Computed properties of Pd3Co3Si2 (Pmmm)

Pd3Co3Si2 was modelled from Pd3Ni3Si2 (Pmmm; itself made from Ni3Fe by substitution) by replacing Ni by Co.

Structure relaxed by PBEsol in the program Quantum ESPRESSO. Relaxed separately: the machine-learned potential SevenNet-l3i5.

Computing times, on virtual CPUs of a shared server
Method | k-points | One run
PBEsol (Quantum ESPRESSO) | 10×10×5 | 4.4 min on 16 CPUs
SevenNet-l3i5 | n/a | under 1 s on 1 CPU
One run is the wall time to compute the 8-atom cell from scratch, at fixed geometry with those k-points, plus any analysis of its bands, orbitals and charges, which differs between methods.

A machine-learned potential finds that this structure, once disturbed, distorts and gains at least 76 meV per atom. The density of states is a broadened average over interpolated bands, and can be 20% or more from the value at the Fermi level itself. Bulk Pd3Co3Si2 was computed with parallel spins. At its relaxed geometry under PBEsol, one antiparallel start ends about 30 meV per magnetic atom higher, and no other order was tried.

The crystal is orthorhombic, Pmmm (No. 47), with a = 3.624 Å, b = 3.654 Å, c = 7.368 Å. Its sites are Si 2q (0, 0, 0.270); Co 1e (0, 1/2, 0), 1d (1/2, 0, 1/2), 1g (0, 1/2, 1/2); Pd 2t (1/2, 1/2, 0.258), 1b (1/2, 0, 0).

Formation energy (eV/atom): PBEsol gives −0.268, SevenNet-l3i5 gives −0.306
Spin moment per atom (μB): PBEsol gives 0.40
Volume per atom (Å³): PBEsol gives 12.19, SevenNet-l3i5 gives 12.80
Bulk modulus (GPa): SevenNet-l3i5 gives 184
Density of states at E_F (states/eV per atom): PBEsol gives 0.92

It has no band gap in PBEsol, and the states at the Fermi level are mainly Co d. Local-orbital BLYP in the program SIESTA disagrees on the formation energy, giving −0.058 eV/atom.

At 0 K, SevenNet-l3i5 finds it unstable, with imaginary vibration in a supercell of 32 atoms (down to 91i cm⁻¹).